Relaxed structures: NbSnPt2S8

One point defect at a time was put into NbSnPt2S8: S vacancy (site 3 of 4); Sn-on-Pt antisite. The perfect cell has 24 atoms. Its lattice was held, and the atoms relaxed.

NbSnPt2S8 (C2/m), relaxed in optB88-vdW (CP2K):
{"group": "C2/m", "cell": {"a": 22.524, "b": 3.596, "c": 6.387, "beta": 106.07}, "sites": [["Nb", "2d", 0, 0.5, 0.5], ["Pt", "4i", 0.2498, 0, 0.2495], ["S", "4i", 0.0676, 0, 0.72], ["S", "4i", 0.0687, 0.5, 0.2591], ["S", "4i", 0.1932, 0.5, 0.0249], ["S", "4i", 0.1936, 0, 0.5265], ["Sn", "2a", 0, 0, 0]]}

A neutral S vacancy (site 3 of 4) in NbSnPt2S8 (C2/m), 24-atom cell, relaxed in r2SCAN+rVV10 (our DFT code):
23
Lattice="0 7.0709 0 1.532 -3.5354 -6.0901 -11.4037 1.7677 0.2805" pbc="T T T"
S -5.452 -0.005 -5.729
S -5.458 3.533 -5.718
S -8.749 -0.014 -4.359
S -0.372 0.011 -4.362
Pt -4.582 1.774 -4.426
S -8.763 3.553 -4.368
Pt -4.58 5.291 -4.425
S -0.407 3.531 -4.335
Nb 0.761 -1.755 -3.088
S -3.637 -0.003 -3.093
S -6.204 1.795 -2.703
Nb -10.533 3.53 -2.732
S -6.202 5.27 -2.704
S -1.143 1.797 -1.529
S -1.136 5.284 -1.512
S -9.488 1.762 -1.407
Pt -5.351 3.532 -1.366
S -9.447 5.312 -1.435
Pt -5.324 7.068 -1.375
Sn -0.104 0.015 -0.027
S -4.401 1.759 -0.045
Sn -0.012 3.526 -0.027
S -4.402 5.306 -0.046

A neutral S vacancy (site 3 of 4) in NbSnPt2S8 (C2/m), 24-atom cell, relaxed in rVV10 (our DFT code):
23
Lattice="0 7.2221 0 1.5709 -3.6111 -6.219 -11.2175 1.8055 0.406" pbc="T T T"
S -5.354 -0.004 -5.793
S -5.333 3.609 -5.773
Pt -4.456 1.808 -4.463
Pt -4.454 5.41 -4.464
S -0.36 0.016 -4.43
S -0.401 3.596 -4.395
S -8.525 -0.024 -4.283
S -8.535 3.632 -4.292
Nb 0.715 -1.78 -3.196
S -3.504 -0.003 -3.108
S -6.094 1.835 -2.698
S -6.091 5.382 -2.698
Nb -10.273 3.612 -2.625
S -1.141 1.849 -1.607
S -1.139 5.386 -1.581
S -9.225 5.426 -1.37
S -9.28 1.785 -1.341
Pt -5.246 3.608 -1.333
Pt -5.21 7.221 -1.345
Sn -0.125 0.024 -0.033
S -4.287 1.802 0.011
Sn 0.004 3.589 -0.023
S -4.289 5.416 0.011

A neutral S vacancy (site 3 of 4) in NbSnPt2S8 (C2/m), 24-atom cell, relaxed in optB88-vdW (CP2K):
23
Lattice="0 7.1916 0 1.5615 -3.5958 -6.1934 -11.2555 1.7979 0.3778" pbc="T T T"
S -5.382 -0.003 -5.78
S -5.364 3.595 -5.768
Pt -4.482 1.802 -4.457
Pt -4.479 5.387 -4.457
S -0.357 0.007 -4.389
S -8.563 -0.03 -4.308
S -8.572 3.624 -4.31
S -0.411 3.587 -4.343
S -3.528 -0.002 -3.107
Nb -10.438 0.029 -2.768
S -6.123 1.825 -2.698
Nb -10.312 3.592 -2.673
S -6.118 5.363 -2.698
S -1.161 1.84 -1.623
S -1.159 5.357 -1.608
S -9.25 5.397 -1.383
S -9.312 1.786 -1.343
Pt -5.265 3.594 -1.337
Pt -5.23 7.19 -1.349
Sn -0.202 0.011 -0.051
S -4.305 1.796 0.003
Sn -0.036 3.583 -0.038
S -4.308 5.393 0.004

A neutral Sn-on-Pt antisite in NbSnPt2S8 (C2/m), 24-atom cell, relaxed in r2SCAN+rVV10 (our DFT code):
24
Lattice="0 7.0709 0 1.532 -3.5354 -6.0901 -11.4037 1.7677 0.2805" pbc="T T T"
S -5.474 0 -5.757
S -5.59 3.534 -5.653
Pt -4.551 -1.768 -4.428
S -0.361 0.013 -4.351
Pt -4.551 1.767 -4.428
S -8.784 3.545 -4.357
S -8.747 -0.009 -4.339
S -0.403 3.529 -4.345
S -3.515 -0.002 -3.203
Nb 0.719 -1.758 -3.098
S -3.629 3.536 -3.102
S -6.301 1.871 -2.789
S -6.299 5.198 -2.788
Nb -10.528 3.524 -2.704
S -1.138 1.774 -1.508
S -1.132 5.301 -1.49
S -9.478 1.754 -1.411
Pt -5.315 3.535 -1.38
S -9.465 5.317 -1.431
Sn -5.316 7.07 -1.379
Sn -0.059 0.019 -0.006
S -4.33 1.87 0.028
Sn -0.011 3.519 -0.016
S -4.331 5.197 0.027

A neutral Sn-on-Pt antisite in NbSnPt2S8 (C2/m), 24-atom cell, relaxed in rVV10 (our DFT code):
24
Lattice="0 7.2221 0 1.5709 -3.6111 -6.219 -11.2175 1.8055 0.406" pbc="T T T"
S -5.361 0 -5.819
S -5.477 3.609 -5.708
Pt -4.427 -1.805 -4.465
Pt -4.427 1.804 -4.465
S -0.341 0.019 -4.41
S -0.4 3.61 -4.408
S -8.521 -0.013 -4.268
S -8.569 3.627 -4.285
Nb 0.696 -1.806 -3.193
S -3.385 -0.002 -3.221
S -3.497 3.613 -3.113
S -6.199 1.914 -2.79
S -6.196 5.306 -2.789
Nb -10.285 3.583 -2.605
S -1.143 1.817 -1.579
S -1.134 5.415 -1.558
Pt -5.21 3.61 -1.352
S -9.25 5.435 -1.371
S -9.262 1.791 -1.342
Sn -5.211 7.221 -1.349
Sn -0.072 0.031 -0.005
Sn -0.004 3.588 -0.015
S -4.219 1.911 0.083
S -4.219 5.304 0.084

A neutral Sn-on-Pt antisite in NbSnPt2S8 (C2/m), 24-atom cell, relaxed in optB88-vdW (CP2K):
24
Lattice="0 7.1916 0 1.5615 -3.5958 -6.1934 -11.2555 1.7979 0.3778" pbc="T T T"
S -5.391 -0.001 -5.81
S -5.508 3.593 -5.692
Pt -4.455 -1.798 -4.46
Pt -4.454 1.796 -4.46
S -0.357 0.026 -4.384
S -0.414 3.59 -4.383
S -8.559 -0.013 -4.27
S -8.6 3.612 -4.288
Nb 0.687 -1.797 -3.188
S -3.408 -0.002 -3.226
S -3.523 3.597 -3.112
S -6.224 1.911 -2.795
S -6.221 5.278 -2.794
Nb -10.317 3.57 -2.612
S -1.148 1.809 -1.583
S -1.146 5.393 -1.559
S -9.29 1.778 -1.371
Pt -5.232 3.594 -1.359
S -9.281 5.418 -1.4
Sn -5.233 7.191 -1.356
Sn -0.075 0.029 -0.005
Sn -0.006 3.574 -0.014
S -4.238 1.908 0.075
S -4.239 5.276 0.075
